Relaxed structures: CaPbZr2O6

In CaPbZr2O6, every Pb atom was replaced by Sn or Ba. Each began in the structure of CaPbZr2O6, and the atoms and the lattice relaxed within its symmetry.

CaSnZr2O6 (P4/mmm), unstable to distortion according to a learned potential, relaxed in PBE:
{"group": "P4/mmm", "cell": {"a": 4.151, "c": 8.314}, "sites": [["Ca", "1a", 0, 0, 0], ["O", "1c", 0.5, 0.5, 0], ["O", "1d", 0.5, 0.5, 0.5], ["O", "4i", 0, 0.5, 0.2395], ["Sn", "1b", 0, 0, 0.5], ["Zr", "2h", 0.5, 0.5, 0.2471]]}

CaBaZr2O6 (P4/mmm), held on the lattice of CaPbZr2O6, relaxed in PBE:
{"group": "P4/mmm", "cell": {"a": 4.158, "c": 8.326}, "sites": [["Ba", "1b", 0, 0, 0.5], ["Ca", "1a", 0, 0, 0], ["O", "1c", 0.5, 0.5, 0], ["O", "1d", 0.5, 0.5, 0.5], ["O", "4i", 0, 0.5, 0.2394], ["Zr", "2h", 0.5, 0.5, 0.2446]]}
